Relaxed structures: Pd2Ge

Films of Pd2Ge with (10-10) faces were cut to different thicknesses. Each has the bulk's composition, and bare surfaces. The in-plane lattice was held at the bulk's, and all atoms relaxed.

Pd2Ge (P-62m), relaxed in LDA (Quantum ESPRESSO):
{"group": "P-62m", "cell": {"a": 6.621, "c": 3.409}, "sites": [["Ge", "1b", 0, 0, 0.5], ["Ge", "2c", "1/3", "2/3", 0], ["Pd", "3f", 0, 0.2696, 0], ["Pd", "3g", 0, 0.6089, 0.5]]}

The (10-10) surface of Pd2Ge (P-62m), 5.8 Å film, relaxed in LDA (Quantum ESPRESSO):
9
Lattice="6.6204 0 0 0 3.4089 0 0 0 17.4972" pbc="T T F"
Pd 1.814 1.704 6.67
Ge 0.036 0 6.859
Pd 4.221 0 7.158
Pd 1.658 0 8.749
Ge 3.429 1.704 8.749
Pd 5.942 1.704 8.749
Pd 4.221 0 10.339
Ge 0.036 0 10.638
Pd 1.814 1.704 10.828

The (10-10) surface of Pd2Ge (P-62m), 11.5 Å film, relaxed in LDA (Quantum ESPRESSO):
18
Lattice="6.6204 0 0 0 3.4089 0 0 0 23.2686" pbc="T T F"
Pd 1.742 1.704 6.742
Ge 6.602 0 6.876
Pd 4.163 0 7.154
Ge 3.36 1.704 8.695
Pd 5.93 1.704 8.684
Pd 1.576 0 8.886
Pd 4.26 0 10.269
Ge 0.038 0 10.713
Pd 2.121 1.704 11.067
Pd 5.431 1.704 12.202
Ge 3.349 0 12.555
Pd 0.949 0 13
Pd 4.886 0 14.383
Ge 0.05 1.704 14.573
Pd 2.62 1.704 14.584
Pd 0.852 0 16.115
Ge 3.292 0 16.392
Pd 5.053 1.704 16.527

The (10-10) surface of Pd2Ge (P-62m), 17.3 Å film, relaxed in LDA (Quantum ESPRESSO):
27
Lattice="6.6204 0 0 0 3.4089 0 0 0 29.0399" pbc="T T F"
Pd 1.726 1.704 6.754
Ge 6.582 0 6.889
Pd 4.14 0 7.18
Ge 3.339 1.704 8.724
Pd 5.909 1.704 8.7
Pd 1.555 0 8.893
Pd 4.248 0 10.297
Ge 0.02 0 10.723
Pd 2.109 1.704 11.07
Pd 5.359 1.704 12.266
Ge 3.35 0 12.603
Pd 0.928 0 12.98
Pd 4.872 0 14.52
Ge 0.032 1.704 14.52
Pd 2.633 1.704 14.52
Pd 0.928 0 16.06
Ge 3.35 0 16.437
Pd 5.359 1.704 16.774
Pd 2.109 1.704 17.97
Ge 0.02 0 18.317
Pd 4.248 0 18.743
Pd 1.555 0 20.147
Ge 3.339 1.704 20.316
Pd 5.909 1.704 20.339
Pd 4.14 0 21.859
Ge 6.582 0 22.151
Pd 1.726 1.704 22.286
